Crystal record: KNaLa2Sn4O12 (I4/mmm)

KNaLa2Sn4O12 was modelled from KLaSn2O6 (P4/mmm; itself made from SrTiO3 by substitution) by replacing 50% of the K by Na in an ordered pattern.

Method
Structure relaxed by r2SCAN in the program VASP. Also run on that structure: the hybrid HSE06@PBE (GPAW). Relaxed separately: PBEsol (VASP).

Computing times, on virtual CPUs of a shared Intel Xeon server
Method | k-points | One run
r2SCAN (VASP) | 4×4×4 | not given
r2SCAN (GPAW) | 4×4×4 | 1.7 h on 8 CPUs
PBEsol (VASP) | 4×4×4 | not given
mBJ (VASP) | 4×4×4 | not given
HSE06@PBE (GPAW) | 2×2×2 | 6.5 min on 6 CPUs
One run is the wall time to compute the 20-atom cell from scratch, at fixed geometry with those k-points, plus any analysis of its bands, orbitals and charges, which differs between methods.

A machine-learned potential finds that this structure, once disturbed, distorts and gains at least 27 meV per atom.

Structure
The crystal is tetragonal (I4/mmm). Its primitive cell in extended XYZ format, in Å:
20
Lattice="-4.0402 0 -4.0402 -4.0402 0 4.0402 4.0402 8.1647 0" pbc="T T T"
O -4.04 2.286 2.027
O -4.04 2.286 -2.027
O -6.067 2.286 0
O -2.013 2.286 0
O -2.02 0 2.02
O -2.02 0 -2.02
O 0 5.879 -2.027
O 0 5.879 2.027
O 2.027 5.879 0
O -2.027 5.879 0
O -2.02 4.082 2.02
O -2.02 4.082 -2.02
Na 0 0 0
K -4.04 0 0
Sn -2.02 2 2.02
Sn -2.02 2 -2.02
Sn -2.02 6.165 2.02
Sn -2.02 6.165 -2.02
La 0 4.071 0
La -4.04 4.094 0

Properties
Property | r2SCAN | HSE06@PBE | PBEsol
Band gap (eV) | 2.35 | 3.25 | 1.53
Formation energy (eV/atom) | −2.382 | n/a | −2.212
Volume per atom (Å³) | 13.33 | n/a | 13.30
Harmonic-mean electron mass (m_e) | 0.242 | n/a | 0.214

In r2SCAN the gap is indirect; the valence edge is mainly O p; the conduction edge is mainly Sn s and O s.

Stability
At 0 K, the machine-learned potential MACE-MPA-0 finds it unstable, with imaginary vibration at the zone centre (down to 151i cm⁻¹).